Relaxed structures: GaAlAsSb

In GaAlAsSb, every As atom was replaced by N or P. Each began in the structure of GaAlAsSb, and the atoms and the lattice relaxed within its symmetry.

GaAlAsSb (Pmm2), relaxed in PBEsol (our DFT code):
{"group": "Pmm2", "cell": {"a": 4.173, "b": 4.175, "c": 5.905}, "sites": [["Al", "1a", 0, 0, 0.0191], ["As", "1b", 0, 0.5, 0.2495], ["Ga", "1d", 0.5, 0.5, 0.4826], ["Sb", "1c", 0.5, 0, 0.7487]]}

GaAlAsSb (Pmm2), relaxed in rev-vdW-DF2 (VASP):
{"group": "Pmm2", "cell": {"a": 4.208, "b": 4.214, "c": 5.956}, "sites": [["Al", "1a", 0, 0, 0.9811], ["As", "1c", 0.5, 0, 0.7513], ["Ga", "1d", 0.5, 0.5, 0.5171], ["Sb", "1b", 0, 0.5, 0.2505]]}

GaAlAsSb (Pmm2), relaxed in r2SCAN+D3(BJ) (GPAW):
{"group": "Pmm2", "cell": {"a": 4.161, "b": 4.165, "c": 5.889}, "sites": [["Al", "1a", 0, 0, 0.9811], ["As", "1c", 0.5, 0, 0.7512], ["Ga", "1d", 0.5, 0.5, 0.5167], ["Sb", "1b", 0, 0.5, 0.251]]}

GaAlNSb (Pmm2), unstable to distortion according to a learned potential, relaxed in PBEsol (our DFT code):
{"group": "Pmm2", "cell": {"a": 3.221, "b": 3.982, "c": 5.674}, "sites": [["Al", "1a", 0, 0, 0.9143], ["Ga", "1d", 0.5, 0.5, 0.6176], ["N", "1c", 0.5, 0, 0.7435], ["Sb", "1b", 0, 0.5, 0.2247]]}

GaAlNSb (Pmm2), unstable to distortion according to a learned potential, relaxed in PBE (CP2K):
{"group": "Pmm2", "cell": {"a": 3.266, "b": 4.081, "c": 5.735}, "sites": [["Al", "1a", 0, 0, 0.915], ["Ga", "1d", 0.5, 0.5, 0.6168], ["N", "1c", 0.5, 0, 0.7484], ["Sb", "1b", 0, 0.5, 0.2199]]}

GaAlPSb (Pmm2), relaxed in rev-vdW-DF2 (VASP):
{"group": "Pmm2", "cell": {"a": 4.117, "b": 4.122, "c": 5.852}, "sites": [["Al", "1a", 0, 0, 0.9714], ["Ga", "1d", 0.5, 0.5, 0.5262], ["P", "1c", 0.5, 0, 0.7517], ["Sb", "1b", 0, 0.5, 0.2507]]}

GaAlPSb (Pmm2), relaxed in r2SCAN+D3(BJ) (GPAW):
{"group": "Pmm2", "cell": {"a": 4.083, "b": 4.089, "c": 5.796}, "sites": [["Al", "1a", 0, 0, 0.9723], ["Ga", "1d", 0.5, 0.5, 0.5248], ["P", "1c", 0.5, 0, 0.7519], ["Sb", "1b", 0, 0.5, 0.251]]}

GaAlPSb (Pmm2), held on the lattice of GaAlAsSb, relaxed in PBEsol (our DFT code):
{"group": "Pmm2", "cell": {"a": 4.175, "b": 4.177, "c": 5.899}, "sites": [["Al", "1a", 0, 0, 0.0276], ["Ga", "1d", 0.5, 0.5, 0.4747], ["P", "1b", 0, 0.5, 0.2489], ["Sb", "1c", 0.5, 0, 0.7488]]}
